Relaxed structures: Fe2CoNi2

The amount of Al in Fe2CoNi2 was varied, by putting it in place of one Fe atom (next to 8 Fe and 4 Ni) in cells of 25 and 10 atoms. In each cell the atoms and the lattice relaxed.

Al substituting for Fe (next to 8 Fe and 4 Ni) in Fe2CoNi2 (I4mm), 10% Al, spin-polarized, relaxed in PBEsol (VASP):
{"group": "I4", "cell": {"a": 5.458, "c": 18.0}, "sites": [["Al", "2a", 0, 0, 0.4047], ["Co", "2a", 0, 0, 0.1958], ["Co", "8c", 0.1006, 0.3004, 0.6955], ["Fe", "2a", 0, 0, 0.7965], ["Fe", "8c", 0.0893, 0.2973, 0.9028], ["Fe", "8c", 0.0994, 0.2997, 0.2982], ["Ni", "2a", 0, 0, 0.0025], ["Ni", "2a", 0, 0, 0.6008], ["Ni", "8c", 0.1002, 0.3, 0.1008], ["Ni", "8c", 0.1011, 0.3015, 0.5026]]}

Al substituting for Fe (next to 8 Fe and 4 Ni) in Fe2CoNi2 (I4mm), 25% Al, spin-polarized, relaxed in PBEsol (VASP):
10
Lattice="0 0 3.5261 0 3.5183 0 -8.7405 1.7591 0" pbc="T T T"
Fe -8.687 1.759 0
Ni -5.271 1.759 0
Fe -1.725 1.759 0
Co -6.935 3.518 0
Ni -3.54 3.518 0
Co -6.951 1.759 1.763
Ni -3.548 1.759 1.763
Fe -8.69 3.518 1.763
Ni -5.266 3.518 1.763
Al -1.831 3.518 1.763
